Relaxed structures: CdHg2Zn5S8

In CdHg2Zn5S8, one S atom in 24 (site 5 of 8) was replaced by Cl, Se or Sb. All runs used one cell of 48 atoms, in which the atoms and the lattice relaxed.

CdHg2Zn5S8 (P3m1), relaxed in r2SCAN:
{"group": "P3m1", "cell": {"a": 3.92, "c": 26.169}, "sites": [["Cd", "1a", 0, 0, 0.8766], ["Hg", "1b", "1/3", "2/3", 0.016], ["Hg", "1b", "1/3", "2/3", 0.7408], ["S", "1a", 0, 0, 0.2294], ["S", "1a", 0, 0, 0.4642], ["S", "1a", 0, 0, 0.6981], ["S", "1a", 0, 0, 0.9727], ["S", "1b", "1/3", "2/3", 0.1123], ["S", "1b", "1/3", "2/3", 0.3468], ["S", "1b", "1/3", "2/3", 0.5816], ["S", "1b", "1/3", "2/3", 0.8366], ["Zn", "1a", 0, 0, 0.1402], ["Zn", "1a", 0, 0, 0.3751], ["Zn", "1a", 0, 0, 0.6094], ["Zn", "1b", "1/3", "2/3", 0.2577], ["Zn", "1b", "1/3", "2/3", 0.4925]]}

CdHg2Zn5S8 (P3m1), relaxed in PBEsol:
{"group": "P3m1", "cell": {"a": 3.895, "c": 25.949}, "sites": [["Cd", "1a", 0, 0, 0.1234], ["Hg", "1b", "1/3", "2/3", 0.259], ["Hg", "1b", "1/3", "2/3", 0.9845], ["S", "1a", 0, 0, 0.0273], ["S", "1a", 0, 0, 0.3012], ["S", "1a", 0, 0, 0.5356], ["S", "1a", 0, 0, 0.7708], ["S", "1b", "1/3", "2/3", 0.1632], ["S", "1b", "1/3", "2/3", 0.418], ["S", "1b", "1/3", "2/3", 0.6532], ["S", "1b", "1/3", "2/3", 0.8881], ["Zn", "1a", 0, 0, 0.3902], ["Zn", "1a", 0, 0, 0.6251], ["Zn", "1a", 0, 0, 0.8604], ["Zn", "1b", "1/3", "2/3", 0.5074], ["Zn", "1b", "1/3", "2/3", 0.7427]]}

CdHg2Zn5S8 (P3m1), relaxed in r2SCAN+D3(BJ)-ATM:
{"group": "P3m1", "cell": {"a": 3.903, "c": 26.097}, "sites": [["Cd", "1a", 0, 0, 0.1233], ["Hg", "1c", "2/3", "1/3", 0.2591], ["Hg", "1c", "2/3", "1/3", 0.9837], ["S", "1a", 0, 0, 0.0273], ["S", "1a", 0, 0, 0.3021], ["S", "1a", 0, 0, 0.5359], ["S", "1a", 0, 0, 0.7706], ["S", "1c", "2/3", "1/3", 0.1635], ["S", "1c", "2/3", "1/3", 0.4186], ["S", "1c", "2/3", "1/3", 0.6532], ["S", "1c", "2/3", "1/3", 0.8875], ["Zn", "1a", 0, 0, 0.3907], ["Zn", "1a", 0, 0, 0.6249], ["Zn", "1a", 0, 0, 0.8597], ["Zn", "1c", "2/3", "1/3", 0.5076], ["Zn", "1c", "2/3", "1/3", 0.7423]]}

Cl substituting for S (site 5 of 8) in CdHg2Zn5S8 (P3m1), 1 in 24, relaxed in r2SCAN:
{"group": "P31m", "cell": {"a": 6.804, "c": 26.417}, "sites": [["Cd", "3c", 0, 0.6665, 0.8791], ["Cl", "1a", 0, 0, 0.5777], ["Hg", "1a", 0, 0, 0.0171], ["Hg", "1a", 0, 0, 0.7441], ["Hg", "2b", "1/3", "2/3", 0.017], ["Hg", "2b", "1/3", "2/3", 0.744], ["S", "1a", 0, 0, 0.1142], ["S", "1a", 0, 0, 0.3462], ["S", "1a", 0, 0, 0.8379], ["S", "2b", "1/3", "2/3", 0.1141], ["S", "2b", "1/3", "2/3", 0.3462], ["S", "2b", "1/3", "2/3", 0.5776], ["S", "2b", "1/3", "2/3", 0.838], ["S", "3c", 0, 0.6666, 0.4623], ["S", "3c", 0, 0.6666, 0.2302], ["S", "3c", 0, 0.6668, 0.9742], ["S", "3c", 0, 0.6672, 0.6974], ["Zn", "1a", 0, 0, 0.2562], ["Zn", "1a", 0, 0, 0.4848], ["Zn", "2b", "1/3", "2/3", 0.2563], ["Zn", "2b", "1/3", "2/3", 0.4886], ["Zn", "3c", 0, 0.6244, 0.6136], ["Zn", "3c", 0, 0.6665, 0.3722], ["Zn", "3c", 0, 0.6666, 0.1403]]}

Cl substituting for S (site 5 of 8) in CdHg2Zn5S8 (P3m1), 1 in 24, relaxed in PBEsol:
{"group": "P31m", "cell": {"a": 6.763, "c": 26.148}, "sites": [["Cd", "3c", 0, 0.6662, 0.8789], ["Cl", "1a", 0, 0, 0.5788], ["Hg", "1a", 0, 0, 0.0166], ["Hg", "1a", 0, 0, 0.7443], ["Hg", "2b", "1/3", "2/3", 0.0164], ["Hg", "2b", "1/3", "2/3", 0.7439], ["S", "1a", 0, 0, 0.1134], ["S", "1a", 0, 0, 0.3461], ["S", "1a", 0, 0, 0.8383], ["S", "2b", "1/3", "2/3", 0.1133], ["S", "2b", "1/3", "2/3", 0.3462], ["S", "2b", "1/3", "2/3", 0.5783], ["S", "2b", "1/3", "2/3", 0.8382], ["S", "3c", 0, 0.6664, 0.4626], ["S", "3c", 0, 0.6666, 0.2298], ["S", "3c", 0, 0.6668, 0.9742], ["S", "3c", 0, 0.6675, 0.6985], ["Zn", "1a", 0, 0, 0.256], ["Zn", "1a", 0, 0, 0.4849], ["Zn", "2b", "1/3", "2/3", 0.256], ["Zn", "2b", "1/3", "2/3", 0.4887], ["Zn", "3c", 0, 0.6284, 0.6137], ["Zn", "3c", 0, 0.6666, 0.3723], ["Zn", "3c", 0, 0.6666, 0.1397]]}

Cl substituting for S (site 5 of 8) in CdHg2Zn5S8 (P3m1), 1 in 24, relaxed in r2SCAN+D3(BJ)-ATM:
{"group": "P31m", "cell": {"a": 6.77, "c": 26.345}, "sites": [["Cd", "3c", 0, 0.6658, 0.8793], ["Cl", "1a", 0, 0, 0.5776], ["Hg", "1a", 0, 0, 0.0174], ["Hg", "1a", 0, 0, 0.7446], ["Hg", "2b", "1/3", "2/3", 0.0175], ["Hg", "2b", "1/3", "2/3", 0.7438], ["S", "1a", 0, 0, 0.1143], ["S", "1a", 0, 0, 0.3461], ["S", "1a", 0, 0, 0.8381], ["S", "2b", "1/3", "2/3", 0.1143], ["S", "2b", "1/3", "2/3", 0.3462], ["S", "2b", "1/3", "2/3", 0.5774], ["S", "2b", "1/3", "2/3", 0.8377], ["S", "3c", 0, 0.6666, 0.9742], ["S", "3c", 0, 0.6666, 0.2303], ["S", "3c", 0, 0.6667, 0.4622], ["S", "3c", 0, 0.6681, 0.6971], ["Zn", "1a", 0, 0, 0.2563], ["Zn", "1a", 0, 0, 0.4849], ["Zn", "2b", "1/3", "2/3", 0.2564], ["Zn", "2b", "1/3", "2/3", 0.4885], ["Zn", "3c", 0, 0.626, 0.6133], ["Zn", "3c", 0, 0.6666, 0.3722], ["Zn", "3c", 0, 0.6667, 0.1404]]}

Se substituting for S (site 5 of 8) in CdHg2Zn5S8 (P3m1), 1 in 24, relaxed in r2SCAN:
{"group": "P31m", "cell": {"a": 6.805, "c": 26.206}, "sites": [["Cd", "3c", 0, 0.6767, 0.877], ["Hg", "1a", 0, 0, 0.0177], ["Hg", "1a", 0, 0, 0.7332], ["Hg", "2b", "1/3", "2/3", 0.0151], ["Hg", "2b", "1/3", "2/3", 0.7455], ["S", "1a", 0, 0, 0.1132], ["S", "1a", 0, 0, 0.3462], ["S", "1a", 0, 0, 0.8326], ["S", "2b", "1/3", "2/3", 0.1118], ["S", "2b", "1/3", "2/3", 0.346], ["S", "2b", "1/3", "2/3", 0.581], ["S", "2b", "1/3", "2/3", 0.8401], ["S", "3c", 0, 0.6558, 0.6996], ["S", "3c", 0, 0.6655, 0.4631], ["S", "3c", 0, 0.6665, 0.229], ["S", "3c", 0, 0.6696, 0.9731], ["Se", "1a", 0, 0, 0.5829], ["Zn", "1a", 0, 0, 0.2571], ["Zn", "1a", 0, 0, 0.49], ["Zn", "2b", "1/3", "2/3", 0.257], ["Zn", "2b", "1/3", "2/3", 0.4917], ["Zn", "3c", 0, 0.6527, 0.611], ["Zn", "3c", 0, 0.6653, 0.1399], ["Zn", "3c", 0, 0.666, 0.3741]]}

Se substituting for S (site 5 of 8) in CdHg2Zn5S8 (P3m1), 1 in 24, relaxed in PBEsol:
{"group": "P31m", "cell": {"a": 6.761, "c": 25.988}, "sites": [["Cd", "3c", 0, 0.674, 0.8771], ["Hg", "1a", 0, 0, 0.0168], ["Hg", "1a", 0, 0, 0.7361], ["Hg", "2b", "1/3", "2/3", 0.0149], ["Hg", "2b", "1/3", "2/3", 0.7447], ["S", "1a", 0, 0, 0.1125], ["S", "1a", 0, 0, 0.3462], ["S", "1a", 0, 0, 0.834], ["S", "2b", "1/3", "2/3", 0.1114], ["S", "2b", "1/3", "2/3", 0.346], ["S", "2b", "1/3", "2/3", 0.5815], ["S", "2b", "1/3", "2/3", 0.8396], ["S", "3c", 0, 0.6585, 0.7002], ["S", "3c", 0, 0.6653, 0.4633], ["S", "3c", 0, 0.6666, 0.2288], ["S", "3c", 0, 0.6689, 0.9731], ["Se", "1a", 0, 0, 0.5831], ["Zn", "1a", 0, 0, 0.2568], ["Zn", "1a", 0, 0, 0.4898], ["Zn", "2b", "1/3", "2/3", 0.2566], ["Zn", "2b", "1/3", "2/3", 0.4918], ["Zn", "3c", 0, 0.653, 0.6113], ["Zn", "3c", 0, 0.6656, 0.1393], ["Zn", "3c", 0, 0.6659, 0.374]]}

Se substituting for S (site 5 of 8) in CdHg2Zn5S8 (P3m1), 1 in 24, relaxed in r2SCAN+D3(BJ)-ATM:
{"group": "P31m", "cell": {"a": 6.774, "c": 26.132}, "sites": [["Cd", "3c", 0, 0.6783, 0.8771], ["Hg", "1a", 0, 0, 0.0183], ["Hg", "1a", 0, 0, 0.7324], ["Hg", "2b", "1/3", "2/3", 0.0152], ["Hg", "2b", "1/3", "2/3", 0.746], ["S", "1a", 0, 0, 0.1135], ["S", "1a", 0, 0, 0.3462], ["S", "1a", 0, 0, 0.8318], ["S", "2b", "1/3", "2/3", 0.1118], ["S", "2b", "1/3", "2/3", 0.346], ["S", "2b", "1/3", "2/3", 0.5808], ["S", "2b", "1/3", "2/3", 0.8403], ["S", "3c", 0, 0.6545, 0.6994], ["S", "3c", 0, 0.6656, 0.4631], ["S", "3c", 0, 0.6664, 0.2291], ["S", "3c", 0, 0.6702, 0.9731], ["Se", "1a", 0, 0, 0.5829], ["Zn", "1a", 0, 0, 0.2571], ["Zn", "1a", 0, 0, 0.49], ["Zn", "2b", "1/3", "2/3", 0.2571], ["Zn", "2b", "1/3", "2/3", 0.4916], ["Zn", "3c", 0, 0.6523, 0.6109], ["Zn", "3c", 0, 0.665, 0.14], ["Zn", "3c", 0, 0.6661, 0.3741]]}

Sb substituting for S (site 5 of 8) in CdHg2Zn5S8 (P3m1), 1 in 24, relaxed in r2SCAN:
{"group": "P31m", "cell": {"a": 6.812, "c": 26.372}, "sites": [["Cd", "3c", 0, 0.6863, 0.8784], ["Hg", "1a", 0, 0, 0.0194], ["Hg", "1a", 0, 0, 0.7261], ["Hg", "2b", "1/3", "2/3", 0.0149], ["Hg", "2b", "1/3", "2/3", 0.7513], ["S", "1a", 0, 0, 0.1136], ["S", "1a", 0, 0, 0.345], ["S", "1a", 0, 0, 0.8301], ["S", "2b", "1/3", "2/3", 0.1112], ["S", "2b", "1/3", "2/3", 0.3439], ["S", "2b", "1/3", "2/3", 0.5807], ["S", "2b", "1/3", "2/3", 0.8443], ["S", "3c", 0, 0.6452, 0.7024], ["S", "3c", 0, 0.6615, 0.4606], ["S", "3c", 0, 0.6666, 0.2279], ["S", "3c", 0, 0.6718, 0.9739], ["Sb", "1a", 0, 0, 0.5831], ["Zn", "1a", 0, 0, 0.2564], ["Zn", "1a", 0, 0, 0.4866], ["Zn", "2b", "1/3", "2/3", 0.2557], ["Zn", "2b", "1/3", "2/3", 0.4898], ["Zn", "3c", 0, 0.6387, 0.6138], ["Zn", "3c", 0, 0.664, 0.3722], ["Zn", "3c", 0, 0.6644, 0.1395]]}

Sb substituting for S (site 5 of 8) in CdHg2Zn5S8 (P3m1), 1 in 24, relaxed in PBEsol:
{"group": "P31m", "cell": {"a": 6.767, "c": 26.142}, "sites": [["Cd", "3c", 0, 0.6854, 0.8784], ["Hg", "1a", 0, 0, 0.0189], ["Hg", "1a", 0, 0, 0.7279], ["Hg", "2b", "1/3", "2/3", 0.0144], ["Hg", "2b", "1/3", "2/3", 0.7509], ["S", "1a", 0, 0, 0.1132], ["S", "1a", 0, 0, 0.3451], ["S", "1a", 0, 0, 0.8303], ["S", "2b", "1/3", "2/3", 0.1107], ["S", "2b", "1/3", "2/3", 0.3439], ["S", "2b", "1/3", "2/3", 0.581], ["S", "2b", "1/3", "2/3", 0.8443], ["S", "3c", 0, 0.6464, 0.7029], ["S", "3c", 0, 0.6618, 0.4609], ["S", "3c", 0, 0.6666, 0.2278], ["S", "3c", 0, 0.6719, 0.9738], ["Sb", "1a", 0, 0, 0.5838], ["Zn", "1a", 0, 0, 0.2561], ["Zn", "1a", 0, 0, 0.4867], ["Zn", "2b", "1/3", "2/3", 0.2554], ["Zn", "2b", "1/3", "2/3", 0.49], ["Zn", "3c", 0, 0.6381, 0.6141], ["Zn", "3c", 0, 0.664, 0.3722], ["Zn", "3c", 0, 0.6644, 0.139]]}

Sb substituting for S (site 5 of 8) in CdHg2Zn5S8 (P3m1), 1 in 24, relaxed in r2SCAN+D3(BJ)-ATM:
{"group": "P31m", "cell": {"a": 6.78, "c": 26.298}, "sites": [["Cd", "3c", 0, 0.6881, 0.8785], ["Hg", "1a", 0, 0, 0.0199], ["Hg", "1a", 0, 0, 0.7251], ["Hg", "2b", "1/3", "2/3", 0.015], ["Hg", "2b", "1/3", "2/3", 0.7517], ["S", "1a", 0, 0, 0.114], ["S", "1a", 0, 0, 0.345], ["S", "1a", 0, 0, 0.8291], ["S", "2b", "1/3", "2/3", 0.1112], ["S", "2b", "1/3", "2/3", 0.3439], ["S", "2b", "1/3", "2/3", 0.5805], ["S", "2b", "1/3", "2/3", 0.8446], ["S", "3c", 0, 0.6439, 0.7022], ["S", "3c", 0, 0.6616, 0.4605], ["S", "3c", 0, 0.6666, 0.228], ["S", "3c", 0, 0.6724, 0.9738], ["Sb", "1a", 0, 0, 0.5832], ["Zn", "1a", 0, 0, 0.2564], ["Zn", "1a", 0, 0, 0.4867], ["Zn", "2b", "1/3", "2/3", 0.2557], ["Zn", "2b", "1/3", "2/3", 0.4898], ["Zn", "3c", 0, 0.6381, 0.6137], ["Zn", "3c", 0, 0.6641, 0.3722], ["Zn", "3c", 0, 0.6641, 0.1396]]}
